Orthorhombic TaZn2 from first principles

The starting structure is that of TiAl2 (Cmmm), with Al replaced by Zn and Ti replaced by Ta.

How was it computed?
Structure relaxed by PBEsol in the program VASP. Relaxed separately: the machine-learned potential PET-OMat-S.

Computing times, on virtual CPUs of a shared server
Method | k-points | One run
PBEsol (VASP) | 10×10×9 | 3 min on 2 CPUs
PET-OMat-S | n/a | under 1 s on 1 CPU
One run is the wall time to compute the 6-atom cell from scratch, at fixed geometry with those k-points, plus any analysis of its bands, orbitals and charges, which differs between methods.

The density of states is a broadened average over interpolated bands, and can be 20% or more from the value at the Fermi level itself.

Where are the atoms?
The crystal is orthorhombic (Cmmm). Its primitive cell in JSON:
{"lattice_angstrom": [[0.0, 1.8745, -6.0544], [0.0, 1.8745, 6.0544], [3.967, 0.0, 0.0]], "species": ["Zn", "Zn", "Zn", "Zn", "Ta", "Ta"], "fractional": [[0.5, 0.5, 0.0], [0.0, 0.0, 0.5], [0.6688, 0.3312, 0.5], [0.3312, 0.6688, 0.5], [0.8356, 0.1644, 0.0], [0.1644, 0.8356, 0.0]]}

What is known of its stability?
At 0 K, PET-OMat-S finds no imaginary vibration in a supercell of 48 atoms.

What does the calculation predict?
Method | Formation energy (eV/atom) | Volume per atom (Å³) | Bulk modulus (GPa) | Density of states at E_F (states/eV per atom)
PBEsol | −0.058 | 15.01 | n/a | 0.29
PET-OMat-S | −0.046 | 15.65 | 129 | n/a

It has no band gap in PBEsol, and the states at the Fermi level are mainly Ta d and Zn p.